Relaxed structures: Na3Bi

The outermost plane of Na on both faces of a (110) film of Na3Bi was replaced by Ag or Au. The film has 20 atoms in its cell. They relaxed, at the in-plane lattice that an earlier step gave it.

A (110) film of Na3Bi, about 13 Å thick, relaxed in PBEsol (Quantum ESPRESSO):
20
Lattice="5.3753 0 0 0 7.6019 0 0 0 23.7507" pbc="T T F"
Na 0 2.141 6.219
Na 0 5.461 6.219
Bi 2.688 3.801 6.612
Na 2.688 0 6.817
Bi 0 0 9.018
Na 0 3.801 9.003
Na 2.688 1.974 9.24
Na 2.688 5.628 9.24
Na 2.688 0 11.875
Na 0 1.957 11.875
Bi 2.688 3.801 11.875
Na 0 5.644 11.875
Na 2.688 1.974 14.511
Na 2.688 5.628 14.511
Bi 0 0 14.733
Na 0 3.801 14.748
Na 2.688 0 16.934
Bi 2.688 3.801 17.138
Na 0 2.141 17.532
Na 0 5.461 17.532

A (110) film of Na3Bi, about 13 Å thick, relaxed in PBEsol+D3(BJ)-ATM (our DFT code):
20
Lattice="5.3753 0 0 0 7.6019 0 0 0 23.7507" pbc="T T F"
Na 0 2.138 6.452
Na 0 5.464 6.452
Bi 2.688 3.801 6.764
Na 2.688 0 6.935
Bi 0 0 9.132
Na 0 3.801 9.193
Na 2.688 1.96 9.318
Na 2.688 5.642 9.318
Na 2.688 0 11.875
Na 0 1.912 11.875
Bi 2.688 3.801 11.875
Na 0 5.689 11.875
Na 2.688 1.96 14.432
Na 2.688 5.642 14.432
Bi 0 0 14.618
Na 0 3.801 14.557
Na 2.688 0 16.815
Bi 2.688 3.801 16.987
Na 0 2.138 17.299
Na 0 5.464 17.299

A (110) film of Na3Bi, about 13 Å thick, relaxed in LDA (SIESTA):
20
Lattice="5.3753 0 0 0 7.6019 0 0 0 23.7507" pbc="T T F"
Na 0 2.153 6.481
Na 0 5.449 6.481
Bi 2.688 3.801 6.755
Na 2.688 0 6.945
Bi 0 0 9.11
Na 0 3.801 9.185
Na 2.688 1.974 9.301
Na 2.688 5.628 9.301
Na 2.688 0 11.875
Na 0 1.916 11.875
Bi 2.688 3.801 11.875
Na 0 5.686 11.875
Na 2.688 1.974 14.45
Na 2.688 5.628 14.45
Bi 0 0 14.64
Na 0 3.801 14.565
Na 2.688 0 16.806
Bi 2.688 3.801 16.996
Na 0 2.153 17.269
Na 0 5.449 17.269

A (110) film of Na3Bi, about 13 Å thick, with Ag for the outermost Na, relaxed in PBEsol (Quantum ESPRESSO):
20
Lattice="5.3753 0 0 0 7.6019 0 0 0 24.2937" pbc="T T F"
Na 2.688 0 6.594
Bi 2.688 3.801 6.658
Ag 0 2.412 7.476
Ag 0 5.19 7.476
Bi 0 0 9.205
Na 2.688 1.953 9.28
Na 2.688 5.649 9.28
Na 0 3.801 9.97
Na 2.688 0 12.147
Na 0 1.693 12.147
Bi 2.688 3.801 12.147
Na 0 5.909 12.147
Na 0 3.801 14.324
Na 2.688 1.953 15.014
Na 2.688 5.649 15.014
Bi 0 0 15.088
Ag 0 2.412 16.818
Ag 0 5.19 16.818
Bi 2.688 3.801 17.636
Na 2.688 0 17.7

A (110) film of Na3Bi, about 13 Å thick, with Ag for the outermost Na, relaxed in LDA (SIESTA):
20
Lattice="5.3753 0 0 0 7.6019 0 0 0 24.2937" pbc="T T F"
Na 2.688 0 6.803
Bi 2.688 3.801 6.792
Ag 0 2.422 7.635
Ag 0 5.18 7.635
Bi 0 0 9.313
Na 2.688 1.975 9.371
Na 2.688 5.627 9.371
Na 0 3.801 10.072
Na 2.688 0 12.147
Na 0 1.658 12.147
Bi 2.688 3.801 12.147
Na 0 5.944 12.147
Na 0 3.801 14.221
Na 2.688 1.975 14.923
Na 2.688 5.627 14.923
Bi 0 0 14.981
Ag 0 2.422 16.659
Ag 0 5.18 16.659
Na 2.688 0 17.491
Bi 2.688 3.801 17.502

A (110) film of Na3Bi, about 13 Å thick, with Au for the outermost Na, relaxed in PBEsol (Quantum ESPRESSO):
20
Lattice="5.3753 0 0 0 7.6019 0 0 0 24.2937" pbc="T T F"
Na 2.688 0 6.572
Bi 2.688 3.801 6.732
Au 0 2.435 7.534
Au 0 5.167 7.534
Bi 0 0 9.075
Na 2.688 1.955 9.271
Na 2.688 5.647 9.271
Na 0 3.801 9.984
Na 2.688 0 12.147
Na 0 1.686 12.147
Bi 2.688 3.801 12.147
Na 0 5.916 12.147
Na 0 3.801 14.31
Na 2.688 1.955 15.022
Na 2.688 5.647 15.022
Bi 0 0 15.219
Au 0 2.435 16.76
Au 0 5.167 16.76
Bi 2.688 3.801 17.562
Na 2.688 0 17.722

A (110) film of Na3Bi, about 13 Å thick, with Au for the outermost Na, relaxed in PBEsol+D3(BJ)-ATM (our DFT code):
20
Lattice="5.3753 0 0 0 7.6019 0 0 0 24.2937" pbc="T T F"
Na 2.688 0 6.763
Bi 2.688 3.801 6.868
Au 0 2.434 7.701
Au 0 5.168 7.701
Bi 0 0 9.219
Na 2.688 1.964 9.395
Na 2.688 5.638 9.395
Na 0 3.801 10.122
Na 2.688 0 12.147
Na 0 1.638 12.147
Bi 2.688 3.801 12.147
Na 0 5.964 12.147
Na 0 3.801 14.172
Na 2.688 1.964 14.899
Na 2.688 5.638 14.899
Bi 0 0 15.074
Au 0 2.434 16.593
Au 0 5.168 16.593
Bi 2.688 3.801 17.426
Na 2.688 0 17.53

A (110) film of Na3Bi, about 13 Å thick, with Au for the outermost Na, relaxed in LDA (SIESTA):
20
Lattice="5.3753 0 0 0 7.6019 0 0 0 24.2937" pbc="T T F"
Na 2.688 0 6.795
Bi 2.688 3.801 6.812
Au 0 2.43 7.723
Au 0 5.172 7.723
Bi 0 0 9.274
Na 2.688 1.992 9.354
Na 2.688 5.61 9.354
Na 0 3.801 10.124
Na 2.688 0 12.147
Na 0 1.642 12.147
Bi 2.688 3.801 12.147
Na 0 5.96 12.147
Na 0 3.801 14.17
Na 2.688 1.992 14.94
Na 2.688 5.61 14.94
Bi 0 0 15.019
Au 0 2.43 16.57
Au 0 5.172 16.57
Na 2.688 0 17.499
Bi 2.688 3.801 17.482
